Relaxed structures: Cd3Se2Te

In Cd3Se2Te, one Cd atom in 18 (next to 4 Se) was replaced by Zn, Ag or Sb. All runs used one cell of 36 atoms, in which the atoms and the lattice relaxed.

Zn substituting for Cd (next to 4 Se) in Cd3Se2Te (P63mc), 1 in 18, relaxed in r2SCAN (VASP):
{"group": "P31m", "cell": {"a": 7.655, "c": 21.682}, "sites": [["Cd", "1a", 0, 0, 0.176], ["Cd", "1a", 0, 0, 0.4923], ["Cd", "2b", "1/3", "2/3", 0.1711], ["Cd", "2b", "1/3", "2/3", 0.4954], ["Cd", "2b", "1/3", "2/3", 0.8351], ["Cd", "3c", 0, 0.3276, 0.9905], ["Cd", "3c", 0, 0.33, 0.6765], ["Cd", "3c", 0, 0.3355, 0.3339], ["Se", "1a", 0, 0, 0.3703], ["Se", "1a", 0, 0, 0.7188], ["Se", "2b", "1/3", "2/3", 0.3728], ["Se", "2b", "1/3", "2/3", 0.7124], ["Se", "3c", 0, 0.314, 0.868], ["Se", "3c", 0, 0.3357, 0.211], ["Te", "1a", 0, 0, 0.0454], ["Te", "2b", "1/3", "2/3", 0.0401], ["Te", "3c", 0, 0.3309, 0.5456], ["Zn", "1a", 0, 0, 0.8328]]}

Zn substituting for Cd (next to 4 Se) in Cd3Se2Te (P63mc), 1 in 18, relaxed in PBEsol (GPAW):
{"group": "P31m", "cell": {"a": 7.567, "c": 21.445}, "sites": [["Cd", "1a", 0, 0, 0.1756], ["Cd", "1a", 0, 0, 0.4924], ["Cd", "2b", "1/3", "2/3", 0.1709], ["Cd", "2b", "1/3", "2/3", 0.4955], ["Cd", "2b", "1/3", "2/3", 0.8351], ["Cd", "3c", 0, 0.3281, 0.9908], ["Cd", "3c", 0, 0.3299, 0.676], ["Cd", "3c", 0, 0.3355, 0.3339], ["Se", "1a", 0, 0, 0.3703], ["Se", "1a", 0, 0, 0.7185], ["Se", "2b", "1/3", "2/3", 0.3729], ["Se", "2b", "1/3", "2/3", 0.7123], ["Se", "3c", 0, 0.3153, 0.8684], ["Se", "3c", 0, 0.3356, 0.211], ["Te", "1a", 0, 0, 0.0453], ["Te", "2b", "1/3", "2/3", 0.0403], ["Te", "3c", 0, 0.3309, 0.5455], ["Zn", "1a", 0, 0, 0.8333]]}

Ag substituting for Cd (next to 4 Se) in Cd3Se2Te (P63mc), 1 in 18, relaxed in r2SCAN (VASP):
{"group": "P31m", "cell": {"a": 7.645, "c": 21.882}, "sites": [["Ag", "1a", 0, 0, 0.8372], ["Cd", "1a", 0, 0, 0.1717], ["Cd", "1a", 0, 0, 0.4931], ["Cd", "2b", "1/3", "2/3", 0.1734], ["Cd", "2b", "1/3", "2/3", 0.492], ["Cd", "2b", "1/3", "2/3", 0.8355], ["Cd", "3c", 0, 0.3287, 0.6776], ["Cd", "3c", 0, 0.3325, 0.333], ["Cd", "3c", 0, 0.3353, 0.9892], ["Se", "1a", 0, 0, 0.3719], ["Se", "1a", 0, 0, 0.7139], ["Se", "2b", "1/3", "2/3", 0.371], ["Se", "2b", "1/3", "2/3", 0.7121], ["Se", "3c", 0, 0.3325, 0.2115], ["Se", "3c", 0, 0.3329, 0.8703], ["Te", "1a", 0, 0, 0.0423], ["Te", "2b", "1/3", "2/3", 0.044], ["Te", "3c", 0, 0.3343, 0.5448]]}

Ag substituting for Cd (next to 4 Se) in Cd3Se2Te (P63mc), 1 in 18, relaxed in PBEsol (GPAW):
{"group": "P31m", "cell": {"a": 7.55, "c": 21.634}, "sites": [["Ag", "1a", 0, 0, 0.837], ["Cd", "1a", 0, 0, 0.1712], ["Cd", "1a", 0, 0, 0.4932], ["Cd", "2b", "1/3", "2/3", 0.173], ["Cd", "2b", "1/3", "2/3", 0.4923], ["Cd", "2b", "1/3", "2/3", 0.8358], ["Cd", "3c", 0, 0.3288, 0.6771], ["Cd", "3c", 0, 0.3326, 0.333], ["Cd", "3c", 0, 0.3355, 0.9894], ["Se", "1a", 0, 0, 0.3721], ["Se", "1a", 0, 0, 0.7147], ["Se", "2b", "1/3", "2/3", 0.3713], ["Se", "2b", "1/3", "2/3", 0.7123], ["Se", "3c", 0, 0.3311, 0.8703], ["Se", "3c", 0, 0.3325, 0.2114], ["Te", "1a", 0, 0, 0.0421], ["Te", "2b", "1/3", "2/3", 0.0438], ["Te", "3c", 0, 0.3341, 0.5451]]}

Sb substituting for Cd (next to 4 Se) in Cd3Se2Te (P63mc), 1 in 18, spin-polarized, relaxed in r2SCAN (VASP):
{"group": "P31m", "cell": {"a": 7.758, "c": 21.759}, "sites": [["Cd", "1a", 0, 0, 0.1733], ["Cd", "1a", 0, 0, 0.4933], ["Cd", "2b", "1/3", "2/3", 0.177], ["Cd", "2b", "1/3", "2/3", 0.4919], ["Cd", "2b", "1/3", "2/3", 0.8345], ["Cd", "3c", 0, 0.3322, 0.3343], ["Cd", "3c", 0, 0.3377, 0.9961], ["Cd", "3c", 0, 0.3437, 0.6721], ["Sb", "1a", 0, 0, 0.8287], ["Se", "1a", 0, 0, 0.3714], ["Se", "1a", 0, 0, 0.705], ["Se", "2b", "1/3", "2/3", 0.3701], ["Se", "2b", "1/3", "2/3", 0.7114], ["Se", "3c", 0, 0.3316, 0.2118], ["Se", "3c", 0, 0.3545, 0.8736], ["Te", "1a", 0, 0, 0.0418], ["Te", "2b", "1/3", "2/3", 0.0461], ["Te", "3c", 0, 0.3342, 0.5421]]}

Sb substituting for Cd (next to 4 Se) in Cd3Se2Te (P63mc), 1 in 18, spin-polarized, relaxed in PBEsol (GPAW):
{"group": "P31m", "cell": {"a": 7.68, "c": 21.427}, "sites": [["Cd", "1a", 0, 0, 0.1731], ["Cd", "1a", 0, 0, 0.4923], ["Cd", "2b", "1/3", "2/3", 0.177], ["Cd", "2b", "1/3", "2/3", 0.4933], ["Cd", "2b", "1/3", "2/3", 0.831], ["Cd", "3c", 0, 0.3332, 0.3342], ["Cd", "3c", 0, 0.3373, 0.673], ["Cd", "3c", 0, 0.3383, 0.9959], ["Sb", "1a", 0, 0, 0.8384], ["Se", "1a", 0, 0, 0.3702], ["Se", "1a", 0, 0, 0.7126], ["Se", "2b", "1/3", "2/3", 0.3707], ["Se", "2b", "1/3", "2/3", 0.7087], ["Se", "3c", 0, 0.3318, 0.2109], ["Se", "3c", 0, 0.3587, 0.8726], ["Te", "1a", 0, 0, 0.0402], ["Te", "2b", "1/3", "2/3", 0.0453], ["Te", "3c", 0, 0.3321, 0.5425]]}
